Crystal record: YCo2As2 (I4/mmm)

This crystal was derived from YCo2P2 (I4/mmm) by replacing P by As.

Method
The geometry is from PBEsol (VASP, 520 eV cutoff) under symmetry constraints. Single-point runs followed with the hybrid HSE06 (our DFT code).

Computing times, on virtual CPUs of a shared AMD EPYC server
Method | k-points | One run
PBEsol (VASP) | 10×10×10 | not given
r2SCAN (our DFT code) | 10×10×10 | 54 s on 1 CPU
HSE06 (our DFT code) | 8×8×8 | 55 s on 8 CPUs
HSE12s (our DFT code) | 8×8×8 | 57 s on 8 CPUs
PBEsol+DMFT (w2dynamics) | 12×12×12 | not given
One run is the wall time to compute the 5-atom cell from scratch, at fixed geometry with those k-points, plus any analysis of its bands, orbitals and charges, which differs between methods. DMFT's k-points and times are for primitive cells, which can have fewer atoms, and one run covers its bands and all the iterations of its loop.

The anisotropy is the energy with the spins across an axis, as a mean over such directions, less that with them along it. Here that axis is the crystal's main axis of symmetry. It is the spin-orbit part alone, with no dipolar or shape energy, for a perfectly ordered crystal at 0 K, from the magnetic force theorem on a finer k-mesh than the one listed (in the first method, 17×17×17). In tests on 17 metals, PBEsol gave the measured sign for 16, but came within a factor of two for only 10. HSE06 tends to make a metal's bands too wide and its moments too large, so a GGA is often nearer to measurement. Bulk YCo2As2 was computed with parallel spins. At its relaxed geometry under PBEsol, the lower of two antiparallel starts ends within 15 meV per magnetic atom, so the true order is left open.

Structure
Tetragonal, I4/mmm (No. 139), with a = 3.937 Å, c = 9.876 Å
As 4e (0, 0, 0.369)
Co 4d (0, 1/2, 1/4)
Y 2a (0, 0, 0)

Properties
Property | PBEsol | HSE06
Formation energy (eV/atom) | −0.780 | n/a
Spin moment per atom (μB) | 0.29 | 0.37
Volume per atom (Å³) | 15.31 | n/a
Magnetocrystalline anisotropy (positive for an easy axis), in meV/atom | 0.080 | n/a

It has no band gap in PBEsol, and the states at the Fermi level are mainly Co d. It has none in HSE06 or HSE12s either. r2SCAN in our DFT code disagrees on the magnetocrystalline anisotropy (positive for an easy axis), giving −0.027 meV/atom. The hybrid HSE12s in our DFT code disagrees on the spin moment per atom, giving 0.60 μB. r2SCAN-L in the program VASP has no result, as it failed a test of convergence. Dynamical mean-field theory (PBEsol+DMFT in w2dynamics; U = 7.3 eV and J = 0.88 eV on Co d; a static U of 2 eV on As p) describes the paramagnet at 600 K. Such results depend on U and J, and some true Mott insulators stay metals. The paramagnet is a metal whose quasiparticles are damped, so its mass enhancement is rough. It has a mass enhancement of 1.8 and no large unscreened d moment.

Stability
At 0 K, PBEsol finds no imaginary vibration at the zone centre.